Relaxed structures: RuRh2

One point defect at a time was put into RuRh2: Ru vacancy; N interstitial; H interstitial. The perfect cell has 27 atoms. Its lattice was held, and the atoms relaxed.

A neutral Ru vacancy in RuRh2 (P-3m1), 27-atom cell, relaxed in r2SCAN:
{"group": "R-3m", "cell": {"a": 8.047, "c": 19.722}, "sites": [["Rh", "18h", 0.1086, 0.5543, 0.2242], ["Rh", "18h", 0.1108, 0.2215, 0.8941], ["Rh", "18h", 0.1108, 0.2216, 0.2227], ["Ru", "6c", 0, 0, 0.3316], ["Ru", "18f", 0, 0.3387, 0]]}

A neutral Ru vacancy in RuRh2 (P-3m1), 27-atom cell, relaxed in PBEsol:
{"group": "R-3m", "cell": {"a": 8.008, "c": 19.621}, "sites": [["Rh", "18h", 0.1089, 0.5544, 0.2241], ["Rh", "18h", 0.1108, 0.2217, 0.8933], ["Rh", "18h", 0.1108, 0.2217, 0.2228], ["Ru", "6c", 0, 0, 0.3319], ["Ru", "18f", 0, 0.3379, 0]]}

A neutral N interstitial in RuRh2 (P-3m1), 27-atom cell, relaxed in r2SCAN:
{"group": "R3m", "cell": {"a": 8.047, "c": 19.722}, "sites": [["N", "3a", 0, 0, 0.5114], ["Rh", "3a", 0, 0, 0.0036], ["Rh", "3a", 0, 0, 0.3365], ["Rh", "3a", 0, 0, 0.6726], ["Rh", "9b", 0.2166, 0.4333, 0.1156], ["Rh", "9b", 0.2187, 0.1094, 0.7849], ["Rh", "9b", 0.2222, 0.4444, 0.7851], ["Rh", "18c", 0.0001, 0.3323, 0.3374], ["Ru", "9b", 0.0968, 0.5484, 0.2324], ["Ru", "9b", 0.1085, 0.217, 0.2286], ["Ru", "9b", 0.1087, 0.5543, 0.5595]]}

A neutral N interstitial in RuRh2 (P-3m1), 27-atom cell, relaxed in PBEsol:
{"group": "R3m", "cell": {"a": 8.008, "c": 19.621}, "sites": [["N", "3a", 0, 0, 0.1772], ["Rh", "3a", 0, 0, 0.0033], ["Rh", "3a", 0, 0, 0.3394], ["Rh", "3a", 0, 0, 0.6706], ["Rh", "9b", 0.2168, 0.4335, 0.7822], ["Rh", "9b", 0.2187, 0.1094, 0.4514], ["Rh", "9b", 0.2222, 0.4443, 0.4518], ["Rh", "18c", 0.0002, 0.3325, 0.0042], ["Ru", "9b", 0.0977, 0.5488, 0.8987], ["Ru", "9b", 0.1086, 0.2172, 0.8952], ["Ru", "9b", 0.1092, 0.5546, 0.2265]]}

A neutral H interstitial in RuRh2 (P-3m1), 27-atom cell, relaxed in r2SCAN:
{"group": "R-3m", "cell": {"a": 8.047, "c": 19.722}, "sites": [["H", "3b", 0, 0, 0.5], ["Rh", "18h", 0.1073, 0.5537, 0.2247], ["Rh", "18h", 0.1106, 0.2212, 0.2242], ["Rh", "18h", 0.1108, 0.5554, 0.5575], ["Ru", "3a", 0, 0, 0], ["Ru", "6c", 0, 0, 0.3326], ["Ru", "18f", 0, 0.3336, 0]]}

A neutral H interstitial in RuRh2 (P-3m1), 27-atom cell, relaxed in PBEsol:
{"group": "R-3m", "cell": {"a": 8.008, "c": 19.621}, "sites": [["H", "3a", 0, 0, 0], ["Rh", "18h", 0.1072, 0.5536, 0.7246], ["Rh", "18h", 0.1106, 0.2212, 0.7241], ["Rh", "18h", 0.1108, 0.5554, 0.0573], ["Ru", "3b", 0, 0, 0.5], ["Ru", "6c", 0, 0, 0.1674], ["Ru", "18g", 0, 0.3336, 0.5]]}
